Crystal record: Li4Ba2As3P (Amm2)

Li4Ba2As3P was built from Li2BaAs2 (I4/mmm) by replacing 25% of the As by P in an ordered pattern.

PBEsol: plane-wave DFT (GPAW), gave the structure
PET-OMAD-S: machine-learned potential, relaxed for itself
r2SCAN: meta-GGA DFT (GPAW), relaxed for itself

Computing times, on virtual CPUs of a shared Intel Xeon server
Method | k-points | One run
PBEsol (GPAW) | 5×5×4 | 81 s on 2 CPUs
r2SCAN (GPAW) | 5×5×4 | 2.8 min on 2 CPUs
HSE06 (VASP) | 3×3×3 | not given
PET-OMAD-S | n/a | under 1 s on 1 CPU
One run is the wall time to compute the 10-atom cell from scratch, at fixed geometry with those k-points, plus any analysis of its bands, orbitals and charges, which differs between methods. Semilocal runs correct the energies, forces and stresses of HSE06 (VASP) for a coarse k-mesh, and a single run's time leaves them out.

The formation energy's elemental references include orthorhombic P.

The crystal is orthorhombic (Amm2). Its primitive cell in extended XYZ format, in Å:
10
Lattice="-2.2429 -2.2429 -5.2354 2.2429 2.2429 -5.2354 4.4887 -4.4887 0" pbc="T T T"
Li 2.245 -4.441 -2.604
Li 2.243 -0.048 -2.604
Li 4.441 -2.245 -2.604
Li 0.048 -2.243 -2.604
P 2.244 -2.244 -1.218
As 0 0 -6.507
As 0 0 -3.984
As 2.244 -2.244 -9.272
Ba 0 0 -10.467
Ba 2.244 -2.244 -5.254

At 0 K, PBEsol finds no imaginary vibration at the zone centre. Its PBEsol energy of mixing from Li2BaAs2 and Li2BaP2 in the I4/mmm structure is +5 meV/atom.

Band gap (eV): PBEsol gives 0.00, r2SCAN gives 0.41
Formation energy (eV/atom): PBEsol gives −0.861, PET-OMAD-S gives −0.874, r2SCAN gives −1.003
Volume per atom (Å³): PBEsol gives 21.08, PET-OMAD-S gives 20.87, r2SCAN gives 21.76
Bulk modulus (GPa): PBEsol gives 43, PET-OMAD-S gives 41, r2SCAN gives 42
Harmonic-mean electron mass (m_e): r2SCAN gives 0.406
Harmonic-mean hole mass (m_e): r2SCAN gives 0.42

It has no band gap in PBEsol.